Crystal record: Tb2EuPd3 (Pnma)

The starting structure is that of TbNi (Pnma), with the Tb on one of its sites replaced by Eu, and Ni replaced by Pd.

VASP relaxed the atoms and the lattice in PBE+U, with PBE PAW potentials (Pd, Eu, Tb_3), a 520 eV cutoff, Gaussian smearing of 0.1 eV, U = 6 eV on Eu f and 1×6×5 k-points along the computed cell's own vectors. The spins are collinear and spin–orbit coupling is left out, so no moment has an orbital part. An atom's moment is the part within a sphere round it, so the atoms' moments needn't add up to the cell's. In a test, a search of spin orders like the one below ended with antiparallel spins for three in four known antiferromagnets, and with parallel ones for seven in eight ferromagnets.

Computing times, on virtual CPUs of a shared server
Method | k-points | Work | Runs | Total CPU time
PBE+U (VASP) | 1×6×5 | 1 cell of 24 atoms, relaxed | 5 | 44 h
A total includes any relaxation, mostly from another method's geometry, and further runs for band edges, spin states, other properties or references, whose cells and meshes can differ.

The 4f electrons of Tb are frozen in the core, as in Tb³⁺, so no computed moment includes theirs. By Hund's rules the free ion has 9 μB, from spin and orbit together, and a crystal's field can lower that. The PBE+U formation energy is against the pure elements, each relaxed by the same method, and has no fitted corrections. In a test on known compounds, such values lay typically 0.05 eV per atom from measured enthalpies, and over 0.18 in one case of ten. It doesn't show whether the crystal is stable against other compounds.

Property | Method and value
Net spin moment of the 24-atom cell, without the 4f electrons of Tb | PBE+U gives 28.51 μB
Formation energy | PBE+U gives −0.793 eV/atom
Volume | PBE+U gives 23.85 Å³ per atom

In PBE+U the state given has parallel spins, and no gap or one of under 0.1 eV. Its spins started with sizes of 7 μB on Eu. The crystal was first relaxed from a start with parallel spins, and two other patterns of signs were then tried at that geometry. The first state is the one given. The nearest other had antiparallel spins that cancel, and lay within 1 meV per atom of Eu of it, above or below. So small a difference leaves the true order open. The relaxation kept the symmetry of the atoms and their starting spins. Any distortions of under 0.02 Å were then averaged out.

The crystal is orthorhombic (Pnma). Its 24-atom cell in JSON:
{"lattice_angstrom": [[22.1029, 0.0, 0.0], [0.0, 4.4578, 0.0], [0.0, 0.0, 5.8098]], "species": ["Pd", "Pd", "Pd", "Pd", "Pd", "Pd", "Pd", "Pd", "Pd", "Pd", "Pd", "Pd", "Eu", "Eu", "Eu", "Eu", "Tb", "Tb", "Tb", "Tb", "Tb", "Tb", "Tb", "Tb"], "fractional": [[0.8432, 0.25, 0.871], [0.9906, 0.75, 0.3337], [0.8118, 0.75, 0.5877], [0.0094, 0.25, 0.6663], [0.6568, 0.75, 0.371], [0.1882, 0.25, 0.4123], [0.5094, 0.25, 0.8337], [0.1568, 0.75, 0.129], [0.4906, 0.75, 0.1663], [0.3118, 0.75, 0.9123], [0.6882, 0.25, 0.0877], [0.3432, 0.25, 0.629], [0.1068, 0.75, 0.639], [0.3932, 0.25, 0.139], [0.6068, 0.75, 0.861], [0.8932, 0.25, 0.361], [0.2731, 0.75, 0.4097], [0.9389, 0.75, 0.8538], [0.7731, 0.75, 0.0903], [0.2269, 0.25, 0.9097], [0.4389, 0.75, 0.6462], [0.5611, 0.25, 0.3538], [0.0611, 0.25, 0.1462], [0.7269, 0.25, 0.5903]]}

Spin moments in μB, without the 4f electrons of Tb, in the same order of atoms:
PBE+U: −0.01 −0.01 −0.01 −0.01 −0.01 −0.01 −0.01 −0.01 −0.01 −0.01 −0.01 −0.01 6.72 6.72 6.72 6.72 0.01 0.01 0.01 0.01 0.01 0.01 0.01 0.01